Relaxed structures: PdCuAl2

In PdCuAl2, every Al atom was replaced by Sc, Ga or Sn. Each began in the structure of PdCuAl2, and the atoms and the lattice relaxed within its symmetry.

PdCuAl2 (Fm-3m), relaxed in LDA (GPAW):
{"group": "Fm-3m", "cell": {"a": 5.953}, "sites": [["Al", "8c", 0.25, 0.25, 0.25], ["Cu", "4b", 0, 0, 0.5], ["Pd", "4a", 0, 0, 0]]}

PdCuAl2 (Fm-3m), relaxed in vdW-DF2 (VASP):
{"group": "Fm-3m", "cell": {"a": 6.189}, "sites": [["Al", "8c", 0.25, 0.25, 0.25], ["Cu", "4b", 0, 0, 0.5], ["Pd", "4a", 0, 0, 0]]}

PdCuAl2 (Fm-3m), relaxed in rSCAN (GPAW):
{"group": "Fm-3m", "cell": {"a": 6.021}, "sites": [["Al", "8c", 0.25, 0.25, 0.25], ["Cu", "4b", 0, 0, 0.5], ["Pd", "4a", 0, 0, 0]]}

PdCuSc2 (Fm-3m), relaxed in LDA (GPAW):
{"group": "Fm-3m", "cell": {"a": 6.407}, "sites": [["Cu", "4b", 0, 0, 0.5], ["Pd", "4a", 0, 0, 0], ["Sc", "8c", 0.25, 0.25, 0.25]]}

PdCuSc2 (Fm-3m), relaxed in vdW-DF2 (VASP):
{"group": "Fm-3m", "cell": {"a": 6.701}, "sites": [["Cu", "4b", 0, 0, 0.5], ["Pd", "4a", 0, 0, 0], ["Sc", "8c", 0.25, 0.25, 0.25]]}

PdCuSc2 (Fm-3m), relaxed in rSCAN (GPAW):
{"group": "Fm-3m", "cell": {"a": 6.538}, "sites": [["Cu", "4b", 0, 0, 0.5], ["Pd", "4a", 0, 0, 0], ["Sc", "8c", 0.25, 0.25, 0.25]]}

PdCuSc2 (Fm-3m), relaxed in AM05 (SIESTA):
{"group": "Fm-3m", "cell": {"a": 6.477}, "sites": [["Cu", "4b", 0, 0, 0.5], ["Pd", "4a", 0, 0, 0], ["Sc", "8c", 0.25, 0.25, 0.25]]}

PdCuGa2 (Fm-3m), unstable to distortion according to a learned potential, relaxed in PBEsol (VASP):
{"group": "Fm-3m", "cell": {"a": 6.052}, "sites": [["Cu", "4b", 0, 0, 0.5], ["Ga", "8c", 0.25, 0.25, 0.25], ["Pd", "4a", 0, 0, 0]]}

PdCuGa2 (Fm-3m), unstable to distortion according to a learned potential, relaxed in LDA (GPAW):
{"group": "Fm-3m", "cell": {"a": 5.993}, "sites": [["Cu", "4b", 0, 0, 0.5], ["Ga", "8c", 0.25, 0.25, 0.25], ["Pd", "4a", 0, 0, 0]]}

PdCuGa2 (Fm-3m), unstable to distortion according to a learned potential, relaxed in vdW-DF2 (VASP):
{"group": "Fm-3m", "cell": {"a": 6.436}, "sites": [["Cu", "4b", 0, 0, 0.5], ["Ga", "8c", 0.25, 0.25, 0.25], ["Pd", "4a", 0, 0, 0]]}

PdCuGa2 (Fm-3m), unstable to distortion according to a learned potential, relaxed in rSCAN (GPAW):
{"group": "Fm-3m", "cell": {"a": 6.064}, "sites": [["Cu", "4b", 0, 0, 0.5], ["Ga", "8c", 0.25, 0.25, 0.25], ["Pd", "4a", 0, 0, 0]]}

PdCuSn2 (Fm-3m), unstable to distortion according to a learned potential, relaxed in PBEsol (VASP):
{"group": "Fm-3m", "cell": {"a": 6.632}, "sites": [["Cu", "4b", 0, 0, 0.5], ["Pd", "4a", 0, 0, 0], ["Sn", "8c", 0.25, 0.25, 0.25]]}

PdCuSn2 (Fm-3m), unstable to distortion according to a learned potential, relaxed in LDA (GPAW):
{"group": "Fm-3m", "cell": {"a": 6.562}, "sites": [["Cu", "4b", 0, 0, 0.5], ["Pd", "4a", 0, 0, 0], ["Sn", "8c", 0.25, 0.25, 0.25]]}

PdCuSn2 (Fm-3m), unstable to distortion according to a learned potential, relaxed in vdW-DF2 (VASP):
{"group": "Fm-3m", "cell": {"a": 7.053}, "sites": [["Cu", "4b", 0, 0, 0.5], ["Pd", "4a", 0, 0, 0], ["Sn", "8c", 0.25, 0.25, 0.25]]}

PdCuSn2 (Fm-3m), unstable to distortion according to a learned potential, relaxed in rSCAN (GPAW):
{"group": "Fm-3m", "cell": {"a": 6.682}, "sites": [["Cu", "4b", 0, 0, 0.5], ["Pd", "4a", 0, 0, 0], ["Sn", "8c", 0.25, 0.25, 0.25]]}

PdCuSc2 (Fm-3m), held on the lattice of PdCuAl2, relaxed in r2SCAN (VASP):
{"group": "Fm-3m", "cell": {"a": 6.014}, "sites": [["Cu", "4b", 0, 0, 0.5], ["Pd", "4a", 0, 0, 0], ["Sc", "8c", 0.25, 0.25, 0.25]]}

PdCuSc2 (Fm-3m), held on the lattice of PdCuAl2, relaxed in PBEsol (VASP):
{"group": "Fm-3m", "cell": {"a": 6.004}, "sites": [["Cu", "4b", 0, 0, 0.5], ["Pd", "4a", 0, 0, 0], ["Sc", "8c", 0.25, 0.25, 0.25]]}

PdCuSc2 (Fm-3m), held on the lattice of PdCuAl2, relaxed in LDA (GPAW):
{"group": "Fm-3m", "cell": {"a": 5.953}, "sites": [["Cu", "4b", 0, 0, 0.5], ["Pd", "4a", 0, 0, 0], ["Sc", "8c", 0.25, 0.25, 0.25]]}

PdCuSc2 (Fm-3m), held on the lattice of PdCuAl2, relaxed in vdW-DF2 (VASP):
{"group": "Fm-3m", "cell": {"a": 6.189}, "sites": [["Cu", "4b", 0, 0, 0.5], ["Pd", "4a", 0, 0, 0], ["Sc", "8c", 0.25, 0.25, 0.25]]}

PdCuSc2 (Fm-3m), held on the lattice of PdCuAl2, relaxed in rSCAN (GPAW):
{"group": "Fm-3m", "cell": {"a": 6.021}, "sites": [["Cu", "4b", 0, 0, 0.5], ["Pd", "4a", 0, 0, 0], ["Sc", "8c", 0.25, 0.25, 0.25]]}
